Relaxed structures: TaWSSe3

In TaWSSe3, one S atom in 4 was replaced by P or Cl. All runs used one cell of 24 atoms, in which the atoms and the lattice relaxed.

P substituting for S in TaWSSe3 (P3m1), 1 in 4, relaxed in PBE+D3(BJ):
{"group": "P3m1", "cell": {"a": 6.651, "c": 12.489}, "sites": [["P", "1c", "2/3", "1/3", 0.3826], ["S", "3d", 0.1662, 0.3325, 0.3813], ["Se", "1a", 0, 0, 0.6132], ["Se", "1a", 0, 0, 0.8799], ["Se", "1c", "2/3", "1/3", 0.1183], ["Se", "3d", 0.0005, 0.5002, 0.88], ["Se", "3d", 0.1665, 0.333, 0.1194], ["Se", "3d", 0.5006, 0.0011, 0.6132], ["Ta", "1a", 0, 0, 0.2578], ["Ta", "3d", 0.5015, 0.003, 0.26], ["W", "1c", "2/3", "1/3", 0.7471], ["W", "3d", 0.1667, 0.3333, 0.7465]]}

Cl substituting for S in TaWSSe3 (P3m1), 1 in 4, relaxed in PBE+D3(BJ):
{"group": "P3m1", "cell": {"a": 6.635, "c": 12.599}, "sites": [["Cl", "1c", "2/3", "1/3", 0.3813], ["S", "3d", 0.1648, 0.3295, 0.3803], ["Se", "1a", 0, 0, 0.6156], ["Se", "1a", 0, 0, 0.8805], ["Se", "1c", "2/3", "1/3", 0.1275], ["Se", "3d", 0.0006, 0.5003, 0.6156], ["Se", "3d", 0.1666, 0.3332, 0.1167], ["Se", "3d", 0.5003, 0.0005, 0.8806], ["Ta", "1a", 0, 0, 0.2552], ["Ta", "3d", 0.0186, 0.5093, 0.256], ["W", "1c", "2/3", "1/3", 0.7479], ["W", "3d", 0.1667, 0.3333, 0.7482]]}
